Computed properties of WPd3Au (Cm)

WPd3Au was derived from WPd4 (I4/m) by replacing 25% of the Pd by Au in an ordered pattern.

r2SCAN: meta-GGA DFT (VASP), gave the structure
PBEsol: plane-wave DFT (VASP), relaxed for itself

Computing times, on virtual CPUs of a shared Intel Xeon server
Method | k-points | One run
r2SCAN (VASP) | 12×12×12 | 2.5 min on 8 CPUs
PBEsol (VASP) | 12×12×12 | 1.9 min on 4 CPUs
One run is the wall time to compute the 5-atom cell from scratch, at fixed geometry with those k-points, plus any analysis of its bands, orbitals and charges, which differs between methods.

Optical values are for the mean permittivity over polarisations, from direct transitions, broadened by 0.1 eV or more, and lack excitons, local fields and phonons. They have a k-mesh of their own (20×20×20), which can leave them a few per cent off. Free electrons have Gaussian fillings of 0.2 eV here, and an assumed damping of 0.1 eV. In tests on known metals, the reflectance of orange or red light was typically 5 points off, but up to 30 in coloured ones such as copper and gold. In tests on known crystals, the index and extinction at 193 nm were typically 0.1 off, and at times 0.6. The density of states is a broadened average over interpolated bands, and can be 20% or more from the value at the Fermi level itself.

The crystal is monoclinic (Cm). Its primitive cell in JSON:
{"lattice_angstrom": [[-3.1097, 3.1239, 1.9445], [3.1097, -3.1239, 1.9445], [3.1503, 3.1644, -1.9445]], "species": ["Au", "Pd", "Pd", "Pd", "W"], "fractional": [[0.2017, 0.3981, 0.5997], [0.7928, 0.6023, 0.3951], [0.6039, 0.2099, 0.8138], [0.3955, 0.7919, 0.1875], [0.0062, 0.9977, 0.0039]]}

Its r2SCAN energy of mixing from WPd4 and WAu4 in the I4/m structure is −88 meV/atom.

Formation energy (eV/atom): r2SCAN gives −0.033, PBEsol gives −0.092
Volume per atom (Å³): r2SCAN gives 15.31, PBEsol gives 14.95
Reflectance at 589 nm (%): r2SCAN gives 61.7, PBEsol gives 64.5
Refractive index at 589 nm: r2SCAN gives 5.10, PBEsol gives 5.28
Extinction coefficient at 193 nm: r2SCAN gives 1.82, PBEsol gives 1.84
Density of states within 0.4 eV of E_F (states/eV per atom): r2SCAN gives 0.44, PBEsol gives 0.46

It has no band gap in r2SCAN, and the states at the Fermi level are mainly Pd d and W d.